Relaxed structures from a DFT study of interstitial Cu in Ga2O3 (C2/m)

They can include metastable forms and reference structures, such as a clean host or a free molecule. Learned potentials proposed many of the starting structures, and made any amorphous part.

A periodic cell (CuGa32O48, charge +1), relaxed in r2SCAN:
81
Lattice="7.5168 1.5199 -5.6385 -6.1282 7.5993 -0.0024 4.7396 7.5993 5.6432" pbc="T T T"
O 3.424 6.107 -5.294
Ga 5.263 3.026 -4.604
Ga 5.266 6.113 -4.602
O 7.16 3.005 -4.321
O 1.082 7.596 -4.286
Ga 2.084 6.083 -3.99
Ga 2.068 9.116 -3.986
O 4.908 1.505 -3.455
O 4.964 4.572 -3.46
O 4.92 7.633 -3.442
Cu 3.768 11.414 -2.83
O 2.249 12.19 -2.262
O 2.6 3.05 -2.198
O 2.573 6.093 -2.221
O 8.727 7.582 -2.215
O 2.523 9.148 -2.2
Ga 5.442 4.569 -1.694
Ga -0.706 6.063 -1.683
Ga 5.389 7.602 -1.675
Ga -0.74 9.087 -1.695
Ga 5.625 10.621 -1.481
O 0.3 4.549 -1.389
O 6.392 6.103 -1.363
O 0.286 7.588 -1.404
O 0.228 10.61 -1.373
O 6.482 9.048 -1.333
O 6.485 12.211 -1.33
Ga 2.212 4.578 -1.067
Ga 8.382 9.102 -1.056
Ga 2.202 1.534 -1.044
Ga 8.29 6.12 -1.025
Ga 2.191 7.594 -1.05
Ga 2.087 10.6 -0.957
O 4.106 4.582 -0.379
O -2.043 6.104 -0.373
O 4.077 7.621 -0.356
O 10.222 9.111 -0.365
O 4.104 10.641 -0.361
O 4.081 13.655 -0.398
O -2.036 9.135 -0.343
O 2.026 3.051 0.345
O 2.051 6.07 0.338
O 8.151 10.645 0.342
O 2.038 12.163 0.322
O -4.08 7.642 0.379
O 8.173 7.59 0.356
O 2.023 9.112 0.359
Ga -2.085 10.696 0.935
Ga 3.938 6.098 1.033
Ga -2.162 7.576 1.007
Ga 3.918 9.118 1.05
Ga 3.928 12.159 1.026
Ga 3.921 15.19 1.035
O -0.352 4.645 1.319
O -0.261 7.591 1.339
O -0.225 10.689 1.343
O 5.843 6.106 1.383
O 5.83 9.146 1.374
O 5.832 12.156 1.374
Ga 0.507 3.073 1.468
Ga 0.739 6.093 1.658
Ga 6.836 7.631 1.666
Ga 0.683 9.129 1.672
Ga 6.848 10.651 1.685
Ga 0.743 12.208 1.675
O 3.606 4.546 2.185
O 3.556 7.602 2.202
O -2.237 9.104 2.242
O 3.529 10.645 2.181
O 3.56 13.668 2.183
O 1.16 9.125 3.44
O 1.22 12.19 3.437
O 1.182 15.227 3.439
Ga 4.023 10.644 3.94
Ga 4.045 7.613 3.971
Ga -2.067 12.18 3.967
O 5.037 9.139 4.254
O -1.08 13.699 4.262
Ga 0.865 10.67 4.588
Ga 0.821 13.705 4.585
O 2.718 10.647 5.282

A periodic cell (CuGa32O48, charge +3, atomic moments summing to 1.9 μB), relaxed in r2SCAN:
81
Lattice="7.5168 1.5199 -5.6385 -6.1282 7.5993 -0.0024 4.7396 7.5993 5.6432" pbc="T T T"
O 3.423 6.121 -5.257
Ga 5.353 3.077 -4.699
Ga 5.331 6.106 -4.562
O 7.23 3.052 -4.328
O 1.083 7.553 -4.262
Ga 8.157 4.601 -4.004
Ga 2.065 6.033 -3.98
Ga 2.004 9.1 -3.964
O 4.934 1.508 -3.638
O 4.996 4.557 -3.422
O 4.99 7.624 -3.398
O 2.773 2.916 -2.167
O 2.615 6.009 -2.224
O 8.684 7.622 -2.204
O 2.596 9.117 -2.232
O 2.508 12.153 -2.239
Ga 4.436 1.947 -2.025
Ga -0.694 6.125 -1.655
Ga 5.437 4.59 -1.636
Ga 5.476 7.621 -1.633
Ga 5.476 10.667 -1.638
O 0.307 4.545 -1.45
O 0.063 10.482 -1.475
O 0.325 7.644 -1.384
O 6.441 12.196 -1.354
O 6.428 6.086 -1.341
O 6.452 9.145 -1.34
Ga 2.258 7.545 -1.151
Ga 8.335 6.085 -1.067
Ga 2.248 10.65 -1.133
Ga 2.197 4.575 -0.987
Ga 8.333 9.083 -0.956
Ga 1.925 1.481 -0.9
O 4.099 7.63 -0.36
O 10.234 9.083 -0.374
O 4.095 13.648 -0.364
O 4.103 4.534 -0.304
O -2.021 6.139 -0.318
O 4.103 10.613 -0.347
O -1.937 9.12 -0.237
Cu -0.014 9.056 -0.125
O 1.92 9.148 0.228
O 2.015 3.021 0.33
O 2.056 6.081 0.331
O 2.007 12.132 0.299
O -4.123 7.626 0.381
O 8.158 7.563 0.355
O 8.172 10.687 0.404
Ga 3.923 6.091 1.044
Ga 4.069 9.113 0.972
Ga 3.875 12.144 1.042
Ga 3.942 15.134 0.994
Ga -2.244 7.596 1.128
Ga -2.226 10.669 1.14
O -0.274 4.638 1.352
O 5.825 6.106 1.426
O -0.15 7.793 1.393
O 5.881 9.114 1.449
O -0.153 10.526 1.372
O 5.791 12.099 1.446
Ga 0.734 6.155 1.655
Ga 6.885 7.585 1.714
Ga 6.865 10.639 1.686
Ga 0.708 12.178 1.658
Ga 1.224 9.262 1.952
O 3.439 7.664 2.136
O 3.582 4.579 2.233
O -2.569 9.14 2.237
O 3.344 10.548 2.154
O 3.536 13.656 2.213
O 1.179 12.182 3.444
O 1.273 15.329 3.498
O 1.279 9.149 3.683
Ga 3.962 7.601 3.907
Ga 3.931 10.701 3.916
Ga -2.052 12.205 4.007
O 4.92 9.163 4.164
O -1.067 13.751 4.228
Ga 0.847 13.71 4.604
Ga 0.795 10.713 4.709
O 2.715 10.716 5.322

A periodic cell (CuGa32O48, charge +2, atomic moments summing to 0.9 μB), relaxed in r2SCAN:
81
Lattice="7.5168 1.5199 -5.6385 -6.1282 7.5993 -0.0024 4.7396 7.5993 5.6432" pbc="T T T"
O 3.434 6.142 -5.296
Ga 5.241 3.057 -4.622
Ga 5.286 6.126 -4.604
O 7.129 3.059 -4.351
O 1.007 7.485 -4.335
Ga 1.842 9.058 -4.181
Ga 2.096 6.032 -4.004
O 4.917 1.506 -3.478
O 4.882 4.599 -3.48
O 4.945 7.698 -3.426
Cu 3.628 10.225 -2.774
O 2.271 9.121 -2.296
O 2.56 11.962 -2.293
O 2.608 3.045 -2.181
O 2.545 6.08 -2.228
O 8.745 7.552 -2.217
Ga 5.339 4.587 -1.713
Ga -0.717 6.055 -1.701
Ga 5.468 7.587 -1.662
Ga -0.77 9.088 -1.704
O 0.289 4.545 -1.391
O 6.448 6.042 -1.441
O 0.252 7.587 -1.394
O 6.511 9.071 -1.357
O 0.156 10.649 -1.416
Ga 5.724 10.689 -1.437
O 6.518 12.286 -1.342
Ga 2.187 4.566 -1.051
Ga 8.338 6.064 -1.062
Ga 8.4 9.092 -1.06
Ga 2.192 1.541 -1.026
Ga 2.155 7.558 -1.049
Ga 1.947 10.65 -0.9
O 4.072 4.596 -0.36
O -2.036 6.106 -0.363
O 4.075 7.627 -0.418
O 10.233 9.105 -0.371
O 4.119 10.594 -0.447
O 4.071 13.619 -0.403
O -2.041 9.125 -0.319
O 2.032 6.079 0.329
O 8.156 7.57 0.335
O 2.016 9.125 0.309
O 8.14 10.647 0.328
O 2.018 12.162 0.311
O 2.042 3.032 0.385
O -4.107 7.666 0.431
Ga 3.922 6.1 1.026
Ga -2.093 7.587 0.962
Ga 3.937 9.114 0.997
Ga -2.142 10.712 1.001
Ga 3.927 12.147 1.016
Ga 3.856 15.154 1.03
O -0.238 10.679 1.324
O 5.832 12.114 1.345
O -0.331 4.601 1.383
O 5.831 6.118 1.351
O -0.238 7.607 1.37
O 5.84 9.131 1.357
Ga 0.603 3.056 1.568
Ga 0.735 6.082 1.66
Ga 6.842 7.621 1.674
Ga 0.716 9.145 1.677
Ga 6.861 10.626 1.7
Ga 0.707 12.214 1.671
O 3.536 10.627 2.144
O 3.588 4.58 2.194
O 3.531 7.619 2.158
O 3.516 13.637 2.18
O -2.276 9.2 2.29
O 1.18 9.133 3.442
O 1.23 12.209 3.419
O 1.195 15.232 3.453
Ga 4.023 7.632 3.922
Ga 4.018 10.641 3.923
Ga -2.086 12.218 3.964
O 5.035 9.137 4.235
O -1.084 13.737 4.26
Ga 0.888 10.693 4.578
Ga 0.821 13.703 4.579
O 2.712 10.669 5.266

A periodic cell (CuGa32O48, charge +3, atomic moments summing to 1.9 μB), relaxed in r2SCAN:
81
Lattice="7.5168 1.5199 -5.6385 -6.1282 7.5993 -0.0024 4.7396 7.5993 5.6432" pbc="T T T"
Ga 5.401 3.037 -4.603
Ga 5.29 6.052 -4.492
O 7.29 2.974 -4.206
O 1.12 7.464 -4.246
Ga 8.271 4.525 -3.964
Ga 2.167 9.036 -3.945
O 4.975 1.515 -3.425
O 4.976 4.508 -3.44
O 4.954 7.587 -3.385
Cu 0.968 6.067 -2.902
O 2.575 3.044 -2.175
O 8.806 7.546 -2.164
O 2.583 9.059 -2.171
O 2.684 12.186 -2.182
O 2.649 6.068 -2.12
Ga 5.477 4.518 -1.685
Ga -0.638 9.091 -1.67
Ga 5.467 7.608 -1.639
Ga 5.494 10.656 -1.629
O 0.347 4.658 -1.48
Ga -0.949 6.04 -1.514
O 0.323 7.458 -1.491
O 6.431 6.062 -1.384
O 6.487 9.126 -1.385
O 0.355 10.604 -1.352
O 6.362 12.307 -1.312
Ga 8.375 9.125 -1.05
Ga 2.262 10.61 -1.066
Ga 2.247 1.487 -1.043
Ga 2.323 4.537 -0.96
Ga 8.271 6.063 -1.011
Ga 2.311 7.588 -0.947
O 4.181 4.531 -0.363
O -1.978 9.055 -0.361
O 4.178 7.609 -0.3
O 10.26 9.095 -0.328
O 4.137 10.629 -0.332
O 4.223 13.657 -0.261
O -2.105 6.057 -0.206
Ga 6.392 13.623 0.227
O 8.216 13.621 0.213
O 2.064 2.996 0.327
O -4.088 7.55 0.343
O 8.227 10.671 0.318
O 2.078 6.087 0.386
O 8.179 7.555 0.369
O 2.091 9.1 0.367
O 2.058 12.171 0.352
Ga 3.989 6.095 1.002
Ga -2.137 10.568 0.967
Ga 3.864 12.056 1.047
Ga 3.864 15.253 1.043
Ga -2.194 7.583 1.131
Ga 3.997 9.099 1.096
O -0.253 7.558 1.338
O -0.257 4.526 1.359
O 5.856 6.078 1.421
O 5.912 9.188 1.39
O -0.272 10.617 1.425
O 5.862 12.237 1.418
Ga 0.731 9.087 1.644
Ga 0.745 6.039 1.696
Ga 6.822 7.624 1.673
Ga 6.967 10.695 1.685
Ga 0.704 12.149 1.65
O 3.486 4.527 2.007
O 3.648 7.565 2.236
O -2.52 9.128 2.234
O 3.608 10.612 2.239
O 3.72 13.656 2.253
O 1.211 9.106 3.417
O 1.335 12.187 3.378
O 1.236 15.156 3.433
Ga -2.449 12.113 3.725
Ga 4.079 7.546 4.006
Ga 4.162 10.609 3.987
O 5.091 9.057 4.277
O -1.168 13.492 4.337
Ga 1.021 10.637 4.513
Ga 0.85 13.665 4.557
O 2.829 10.634 5.289

A periodic cell (CuGa32O48, charge +2, atomic moments summing to 0.9 μB), relaxed in r2SCAN:
81
Lattice="7.5168 1.5199 -5.6385 -6.1282 7.5993 -0.0024 4.7396 7.5993 5.6432" pbc="T T T"
O 3.409 6.078 -5.32
Ga 5.327 6.029 -4.755
Ga 5.324 3.059 -4.588
O 7.229 3.064 -4.259
O 1.07 7.608 -4.26
Ga 8.226 4.582 -3.957
Ga 2.061 6.081 -4.039
Ga 2.066 9.128 -4.008
O 5.049 7.586 -3.575
O 4.936 1.537 -3.467
O 4.995 4.615 -3.469
Ga 6.605 7.601 -2.485
O 2.615 6.167 -2.253
O 2.573 3.021 -2.227
O 8.557 7.595 -2.195
O 2.581 9.045 -2.203
O 2.58 12.143 -2.19
Cu 4.177 7.544 -1.988
Ga 5.46 4.602 -1.69
Ga -0.737 6.043 -1.726
Ga -0.755 9.168 -1.707
Ga 5.396 10.573 -1.674
O 0.303 4.556 -1.383
O 6.447 6.122 -1.373
O 6.437 9.076 -1.38
O 0.299 10.648 -1.412
O 6.374 12.122 -1.396
O 0.169 7.605 -1.35
Ga 2.161 1.505 -1.073
Ga 2.237 4.532 -1.12
Ga 2.192 10.629 -1.038
Ga 8.35 6.001 -0.936
Ga 1.971 7.644 -0.917
Ga 8.341 9.192 -0.926
O 4.112 4.555 -0.393
O -2.049 6.063 -0.407
O -2.056 9.126 -0.379
O 4.062 10.601 -0.36
O 4.086 13.671 -0.367
O 10.212 9.118 -0.348
O 3.94 7.615 -0.212
O 2.07 6.024 0.189
O 2.011 3.038 0.337
O -4.113 7.577 0.327
O 8.165 7.599 0.355
O 1.914 9.133 0.377
O 8.155 10.67 0.379
O 2.02 12.124 0.365
Ga -2.205 7.632 0.885
Ga 3.994 6.07 0.989
Ga -2.253 10.636 1.037
Ga 3.925 12.129 1.035
Ga 3.917 15.199 1.037
Ga 3.872 9.094 1.064
O 5.842 6.052 1.383
O 5.791 9.104 1.384
O -0.356 10.626 1.387
O 5.818 12.153 1.394
O -0.259 4.667 1.503
O -0.264 7.458 1.501
Ga 1.034 6.051 1.598
Ga 6.807 7.595 1.638
Ga 0.619 9.105 1.728
Ga 6.792 10.617 1.657
Ga 0.688 12.12 1.671
O 3.448 4.588 2.165
O 3.426 7.53 2.213
O -2.548 9.056 2.168
O 3.537 10.621 2.191
O 3.546 13.662 2.161
O 1.168 12.136 3.431
O 1.165 15.193 3.415
O 1.164 9.12 3.469
Ga 4.05 10.621 3.948
Ga -2.124 12.125 3.93
Ga 4.008 7.568 3.958
O 5.011 9.086 4.24
O -1.127 13.645 4.238
Ga 0.773 13.672 4.542
Ga 0.767 10.644 4.586
O 2.719 10.632 5.263

A periodic cell (CuGa32O48, charge +2, atomic moments summing to 0.9 μB), relaxed in r2SCAN:
81
Lattice="7.5168 1.5199 -5.6385 -6.1282 7.5993 -0.0024 4.7396 7.5993 5.6432" pbc="T T T"
O 3.4 6.085 -5.338
Ga 5.315 3.036 -4.64
Ga 5.32 6.081 -4.643
O 7.218 3.07 -4.313
O 1.077 7.627 -4.295
Ga 8.248 4.56 -3.958
Ga 2.091 6.127 -3.984
Ga 2.085 9.146 -4.006
O 4.926 1.527 -3.484
O 4.92 4.557 -3.515
O 4.947 7.576 -3.477
O 2.559 3.039 -2.222
O 2.609 6.112 -2.24
O 8.698 7.627 -2.244
O 2.566 9.154 -2.232
O 2.596 12.171 -2.191
Ga 5.402 4.568 -1.743
Ga -0.687 6.117 -1.689
Ga 5.445 7.592 -1.708
Ga -0.708 9.143 -1.717
Ga 5.343 10.6 -1.724
O 6.438 9.137 -1.454
O 0.371 4.639 -1.378
O 6.43 6.064 -1.401
O 0.302 7.636 -1.406
O 0.29 10.664 -1.426
O 6.291 12.137 -1.413
Ga 2.265 1.486 -1.08
Ga 2.263 4.597 -1.084
Ga 8.33 6.105 -1.077
Ga 2.211 7.626 -1.099
Ga 8.328 9.12 -1.075
Ga 2.186 10.647 -1.055
Ga 8.08 12.148 -0.889
O 4.103 4.576 -0.394
O -2.061 6.032 -0.426
O 4.092 7.632 -0.411
O -2.033 9.102 -0.393
O 10.199 9.163 -0.412
O 4.077 13.701 -0.386
O 4.08 10.641 -0.344
O 2.009 3.045 0.307
O 2.03 6.12 0.308
O -4.094 7.573 0.324
O 8.173 7.594 0.313
O 8.143 10.634 0.31
O 2.036 9.162 0.357
O 2.025 12.125 0.405
Ga 4.017 12.206 0.94
Ga 3.864 6.121 1.001
Ga -2.235 7.576 1.011
Ga 3.981 9.082 0.968
Ga -2.275 10.631 0.997
Ga 3.917 15.205 1.019
O -0.29 4.538 1.34
O 5.758 6.179 1.31
O -0.336 7.556 1.329
O 5.871 9.114 1.31
O -0.384 10.614 1.27
O 5.889 12.185 1.316
Ga 0.466 12.206 1.445
Ga 0.6 9.088 1.534
Ga 0.703 6.063 1.62
Ga 6.866 7.615 1.638
Ga 6.819 10.638 1.662
O 3.535 4.58 2.138
O -2.631 9.103 2.148
O 3.525 7.641 2.168
O 3.577 13.637 2.177
O 3.852 10.604 2.262
Cu 2.203 10.949 2.842
O 1.15 9.282 3.334
O 0.896 12.127 3.331
O 1.218 15.161 3.397
Ga 4.022 7.59 3.927
Ga -2.141 12.174 3.904
Ga 4.321 10.629 4.186
O -1.12 13.671 4.226
O 5.116 9.031 4.27
Ga 0.775 13.706 4.583
O 2.713 10.67 5.18

A periodic cell (CuGa64O96, charge +1), relaxed in r2SCAN:
161
Lattice="0 -12.1589 0 10.8679 0 5.6456 -2.7772 -6.0795 11.2817" pbc="T T T"
O -0.298 -4.542 1.382
O -0.296 -1.513 1.38
Ga 0.515 -9.077 1.48
Ga 0.689 -12.154 1.663
Ga 0.714 -6.047 1.67
Ga 0.705 -3.028 1.662
O 3.874 -10.681 2.244
O 3.603 -7.631 2.189
O 3.554 -4.569 2.208
O 3.566 -1.521 2.198
Cu 2.372 -9.874 2.819
O 0.867 -9.075 3.397
O 1.173 -6.077 3.443
O 1.185 -3.029 3.434
O 1.138 -12.126 3.453
Ga 4.051 -7.603 3.979
Ga 4.034 -4.57 3.98
Ga 4.024 -1.552 3.972
Ga 4.224 -10.681 4.162
O 5.091 -12.246 4.311
O 5.087 -9.091 4.312
O 5.036 -6.084 4.262
O 5.037 -3.056 4.26
Ga 0.807 -13.683 4.597
Ga 6.992 -12.194 4.595
Ga 6.987 -9.107 4.597
Ga 0.759 -7.551 4.633
Ga 6.943 -6.066 4.595
Ga 0.811 -4.546 4.592
Ga 6.95 -3.049 4.599
Ga 0.69 -10.676 4.7
O 2.693 -13.668 5.279
O 8.838 -12.166 5.29
O 2.71 -10.645 5.298
O 8.842 -9.115 5.293
O 2.677 -7.631 5.253
O 8.82 -6.061 5.29
O 2.696 -4.565 5.284
O 8.841 -3.043 5.296
O 0.63 -12.163 6.017
O 6.765 -10.644 5.995
O 0.627 -9.132 5.991
O 6.768 -7.591 5.998
O 0.639 -6.075 6.004
O 6.766 -4.556 5.992
O 0.642 -3.035 5.992
O 6.787 -1.537 5.998
Ga 2.535 -12.165 6.699
Ga 8.62 -10.651 6.691
Ga 2.533 -9.124 6.687
Ga 8.614 -7.564 6.693
Ga 2.531 -6.077 6.681
Ga 8.657 -4.549 6.689
Ga 2.532 -3.041 6.679
Ga 8.664 -1.533 6.693
O -1.692 -13.682 7.024
O 4.446 -12.153 7.018
O 10.519 -10.666 6.977
O -1.687 -10.635 7.025
O 4.442 -9.126 7.018
O -1.683 -7.591 7.032
O 10.515 -7.511 6.977
O 4.434 -6.081 7.003
O -1.689 -4.553 7.025
O 4.436 -3.035 7.01
Ga -0.687 -15.196 7.306
Ga 5.447 -13.678 7.298
Ga -0.712 -12.161 7.327
Ga 5.45 -10.638 7.329
Ga -0.7 -9.114 7.325
Ga 5.432 -7.598 7.305
Ga -0.695 -6.068 7.321
Ga 5.435 -4.557 7.299
O 2.166 -13.683 7.837
O 8.278 -12.172 7.843
O 2.164 -10.641 7.846
O 8.318 -9.108 7.84
O 2.167 -7.602 7.829
O 2.162 -4.559 7.836
O 8.268 -6.054 7.854
O 8.301 -3.04 7.855
O -0.202 -15.195 9.078
O 5.915 -13.677 9.074
O -0.205 -12.153 9.086
O 5.939 -10.637 9.09
O -0.2 -9.118 9.087
O 5.919 -7.602 9.075
O -0.205 -6.075 9.094
O 5.908 -4.562 9.072
Ga 2.675 -13.675 9.596
Ga 8.736 -12.18 9.615
Ga 2.65 -10.639 9.618
Ga 8.757 -9.106 9.622
Ga 2.657 -7.609 9.602
Ga 8.747 -6.057 9.622
Ga 2.663 -4.563 9.598
Ga 8.777 -3.041 9.626
O 3.65 -15.201 9.897
O 9.77 -13.676 9.911
O 3.654 -12.154 9.9
O 9.706 -10.653 9.928
O 3.652 -9.124 9.899
O 9.732 -7.575 9.932
O 3.646 -6.086 9.891
O 9.775 -4.558 9.913
Ga -0.571 -16.712 10.236
Ga 5.562 -15.201 10.232
Ga -0.573 -13.672 10.225
Ga 5.559 -12.16 10.241
Ga -0.57 -10.636 10.244
Ga 5.561 -9.118 10.244
Ga -0.569 -7.6 10.242
Ga 5.554 -6.081 10.235
O 1.335 -16.704 10.932
O 7.444 -15.2 10.931
O 1.332 -13.673 10.906
O 7.435 -12.163 10.944
O 1.32 -10.641 10.931
O 7.441 -9.114 10.943
O 1.324 -7.602 10.919
O 7.433 -6.073 10.941
O -0.748 -15.191 11.626
O 5.396 -13.673 11.626
O -0.731 -12.168 11.645
O 5.387 -10.637 11.639
O -0.734 -9.112 11.64
O 5.397 -7.605 11.629
O 5.39 -4.563 11.627
O -0.714 -6.046 11.671
Ga 1.274 -15.16 12.221
Ga 7.271 -13.677 12.329
Ga 1.156 -12.153 12.326
Ga 7.269 -10.636 12.338
Ga 1.151 -9.131 12.332
Ga 7.276 -7.596 12.335
Ga 1.203 -6.126 12.29
Ga 7.27 -4.559 12.326
O 3.125 -15.182 12.639
O 3.098 -6.103 12.636
O 3.061 -12.16 12.658
O 3.055 -9.12 12.656
Ga 4.073 -16.73 12.947
Ga 4.054 -10.636 12.944
Ga 4.082 -7.62 12.948
Ga 4.095 -13.656 12.955
O 6.891 -15.199 13.48
O 6.916 -12.159 13.496
O 6.923 -9.115 13.497
O 6.911 -6.075 13.495
O 4.51 -16.729 14.729
O 4.552 -13.665 14.727
O 4.53 -10.637 14.715
O 4.562 -7.624 14.716
Ga 7.38 -15.199 15.241
Ga 7.383 -12.158 15.272
Ga 7.395 -9.12 15.271
Ga 7.398 -6.08 15.265
O 8.388 -16.711 15.552
O 8.384 -13.684 15.552
O 8.394 -10.643 15.56
O 8.396 -7.597 15.566

A periodic cell (CuGa64O96, charge +3, atomic moments summing to 1.9 μB), relaxed in r2SCAN:
161
Lattice="0 -12.1589 0 10.8679 0 5.6456 -2.7772 -6.0795 11.2817" pbc="T T T"
O -0.32 -7.589 1.3
O -0.318 -4.564 1.299
O -0.312 -10.642 1.377
O -0.314 -1.509 1.376
Ga 0.709 -12.155 1.585
Ga 0.674 -9.107 1.629
Ga 0.673 -3.043 1.626
Ga 0.669 -6.077 1.683
O 3.577 -10.641 2.197
O 3.555 -7.613 2.209
O 3.556 -4.542 2.21
O 3.581 -1.514 2.201
O 1.245 -12.155 3.331
O 1.129 -9.109 3.404
O 1.143 -6.075 3.447
O 1.126 -3.043 3.402
Ga 4.104 -10.635 3.958
Ga 4.001 -7.609 3.984
Ga 4 -4.547 3.985
Ga 4.117 -1.518 3.961
O 5.088 -12.152 4.249
O 5.058 -9.092 4.244
O 5.06 -3.067 4.246
O 4.986 -6.077 4.269
Ga 0.98 -13.667 4.488
Ga 6.981 -12.154 4.544
Ga 0.96 -10.645 4.493
Ga 6.952 -9.105 4.58
Ga 0.803 -7.599 4.607
Ga 0.8 -4.552 4.608
Ga 6.954 -3.05 4.58
Ga 6.835 -6.076 4.664
O 8.86 -12.156 5.223
O 2.772 -13.684 5.264
O 2.763 -10.633 5.264
O 8.862 -9.075 5.271
O 2.676 -7.615 5.293
O 2.676 -4.541 5.293
O 8.861 -3.08 5.271
O 8.684 -6.077 5.438
O 0.715 -12.163 5.816
Ga -1.105 -12.166 5.857
O 6.787 -10.605 5.946
O 0.634 -2.975 5.949
O 6.788 -1.548 5.947
O 0.632 -9.184 5.95
O 6.748 -7.624 6.02
O 0.628 -6.078 5.988
O 6.748 -4.535 6.022
Ga 8.687 -10.608 6.569
Ga 8.685 -1.545 6.57
Ga 2.543 -12.159 6.7
Ga 2.546 -9.132 6.676
Ga 2.504 -6.08 6.705
Ga 2.547 -3.03 6.677
Ga 8.605 -7.613 6.777
Ga 8.608 -4.543 6.774
O -1.681 -13.559 7.035
O 4.466 -12.159 7.033
O -1.678 -10.762 7.031
O 4.446 -9.143 7.041
O -1.648 -7.657 7.017
O 4.415 -6.078 7.018
O -1.65 -4.501 7.017
O 4.446 -3.015 7.043
Ga -0.618 -15.136 7.316
Ga 5.483 -13.672 7.293
Ga 5.483 -10.645 7.291
Ga -0.62 -9.183 7.317
Ga 5.403 -7.602 7.313
Ga -0.708 -6.078 7.293
Ga 5.403 -4.555 7.315
O 8.181 -12.155 7.626
O 2.155 -13.678 7.821
O 2.153 -10.642 7.822
O 2.15 -7.62 7.843
O 2.149 -4.541 7.844
O 8.33 -9.176 7.865
O 8.284 -6.077 7.906
O 8.33 -2.979 7.863
Cu -1.87 -12.156 8.382
O -0.252 -15.146 9.098
O 5.992 -13.636 9.092
O 5.991 -10.681 9.09
O -0.254 -9.175 9.099
O 5.942 -7.6 9.07
O -0.221 -6.08 9.057
O 5.941 -4.559 9.072
O -0.199 -12.159 9.172
Ga 8.426 -12.153 9.347
Ga 2.623 -13.696 9.594
Ga 2.623 -10.627 9.593
Ga 8.807 -9.159 9.633
Ga 2.664 -7.604 9.61
Ga 2.666 -4.561 9.611
Ga 8.802 -2.993 9.634
Ga 8.797 -6.076 9.654
O 3.663 -15.189 9.889
O 3.598 -12.161 9.881
O 3.663 -9.133 9.887
O 9.773 -7.625 9.901
O 3.665 -6.083 9.89
O 9.771 -4.528 9.901
O 9.676 -13.502 9.968
O 9.686 -10.808 9.969
Ga -0.548 -16.719 10.215
Ga 5.556 -15.209 10.205
Ga 5.442 -12.158 10.241
Ga 5.557 -9.108 10.202
Ga -0.549 -7.599 10.215
Ga 5.572 -6.08 10.231
Ga -0.505 -13.68 10.342
Ga -0.505 -10.64 10.345
O 1.323 -16.704 10.915
O 7.456 -15.171 10.93
O 7.458 -9.146 10.927
O 1.323 -7.616 10.915
O 7.468 -6.079 10.947
O 1.35 -13.68 10.958
O 7.534 -12.155 10.989
O 1.35 -10.639 10.959
O -0.751 -15.183 11.628
O 5.363 -13.639 11.64
O 5.362 -10.677 11.638
O -0.749 -9.132 11.63
O 5.422 -7.614 11.622
O -0.721 -6.079 11.595
O 5.421 -4.544 11.622
O -0.739 -12.158 11.697
Ga 1.169 -15.21 12.34
Ga 7.184 -13.746 12.286
Ga 7.186 -10.574 12.28
Ga 1.171 -9.105 12.343
Ga 7.31 -7.592 12.318
Ga 1.165 -6.079 12.319
Ga 7.307 -4.567 12.32
Ga 1.158 -12.158 12.378
O 3.079 -6.078 12.638
O 3.076 -15.202 12.659
O 3.054 -12.158 12.683
O 3.077 -9.113 12.659
Ga 4.082 -16.721 12.927
Ga 4.083 -7.595 12.926
Ga 4.029 -13.678 12.983
Ga 4.03 -10.637 12.982
O 6.929 -15.194 13.482
O 7.019 -12.16 13.504
O 6.933 -9.126 13.479
O 6.966 -6.081 13.471
O 4.569 -16.695 14.694
O 4.589 -13.625 14.741
O 4.59 -10.687 14.74
O 4.565 -7.617 14.695
Ga 7.412 -15.188 15.245
Ga 7.412 -9.133 15.243
Ga 7.437 -6.08 15.233
O 8.351 -13.539 15.431
Ga 7.025 -12.163 15.377
O 8.352 -10.782 15.431
O 8.402 -16.697 15.555
O 8.401 -7.622 15.556
